Relaxed structures: NbC

In NbC, every Nb atom was replaced by Ti or V. Each began in the structure of NbC, and the atoms and the lattice relaxed within its symmetry.

VC (Fm-3m), held on the lattice of NbC, spin-polarized, relaxed in PBE (Quantum ESPRESSO):
{"group": "Fm-3m", "cell": {"a": 4.487}, "sites": [["C", "4b", 0, 0, 0.5], ["V", "4a", 0, 0, 0]]}
